Relaxed structures: NaAlSe2

In NaAlSe2, every Na atom was replaced by Li, K or Rb. Each began in the structure of NaAlSe2, and the atoms and the lattice relaxed within its symmetry.

NaAlSe2 (I4/mcm), relaxed in LDA (GPAW):
{"group": "I4/mcm", "cell": {"a": 7.411, "c": 6.243}, "sites": [["Al", "4b", 0, 0.5, 0.25], ["Na", "4a", 0, 0, 0.25], ["Se", "8h", 0.1739, 0.3261, 0.5]]}

NaAlSe2 (I4/mcm), relaxed in optB88-vdW (SIESTA):
{"group": "I4/mcm", "cell": {"a": 7.632, "c": 6.434}, "sites": [["Al", "4b", 0, 0.5, 0.25], ["Na", "4a", 0, 0, 0.25], ["Se", "8h", 0.1716, 0.3284, 0.5]]}

LiAlSe2 (I4/mcm), unstable to distortion according to a learned potential, relaxed in LDA (GPAW):
{"group": "I4/mcm", "cell": {"a": 7.169, "c": 6.171}, "sites": [["Al", "4b", 0, 0.5, 0.25], ["Li", "4a", 0, 0, 0.25], ["Se", "8h", 0.1806, 0.3194, 0.5]]}

LiAlSe2 (I4/mcm), unstable to distortion according to a learned potential, relaxed in r2SCAN (VASP):
{"group": "I4/mcm", "cell": {"a": 7.392, "c": 6.264}, "sites": [["Al", "4b", 0, 0.5, 0.25], ["Li", "4a", 0, 0, 0.25], ["Se", "8h", 0.1742, 0.3258, 0.5]]}

LiAlSe2 (I4/mcm), unstable to distortion according to a learned potential, relaxed in optB88-vdW (SIESTA):
{"group": "I4/mcm", "cell": {"a": 7.412, "c": 6.362}, "sites": [["Al", "4b", 0, 0.5, 0.25], ["Li", "4a", 0, 0, 0.25], ["Se", "8h", 0.1773, 0.3227, 0.5]]}

KAlSe2 (I4/mcm), relaxed in LDA (GPAW):
{"group": "I4/mcm", "cell": {"a": 7.782, "c": 6.322}, "sites": [["Al", "4b", 0, 0.5, 0.25], ["K", "4a", 0, 0, 0.25], ["Se", "8h", 0.1646, 0.3354, 0]]}

KAlSe2 (I4/mcm), relaxed in optB88-vdW (SIESTA):
{"group": "I4/mcm", "cell": {"a": 8.009, "c": 6.528}, "sites": [["Al", "4b", 0, 0.5, 0.25], ["K", "4a", 0, 0, 0.25], ["Se", "8h", 0.1626, 0.3374, 0]]}

RbAlSe2 (I4/mcm), relaxed in LDA (GPAW):
{"group": "I4/mcm", "cell": {"a": 8.04, "c": 6.399}, "sites": [["Al", "4b", 0, 0.5, 0.25], ["Rb", "4a", 0, 0, 0.25], ["Se", "8h", 0.1584, 0.3416, 0]]}

RbAlSe2 (I4/mcm), relaxed in r2SCAN (VASP):
{"group": "I4/mcm", "cell": {"a": 8.339, "c": 6.501}, "sites": [["Al", "4b", 0, 0.5, 0.25], ["Rb", "4a", 0, 0, 0.25], ["Se", "8h", 0.1523, 0.3477, 0]]}

RbAlSe2 (I4/mcm), relaxed in optB88-vdW (SIESTA):
{"group": "I4/mcm", "cell": {"a": 8.261, "c": 6.605}, "sites": [["Al", "4b", 0, 0.5, 0.25], ["Rb", "4a", 0, 0, 0.25], ["Se", "8h", 0.1569, 0.3431, 0]]}
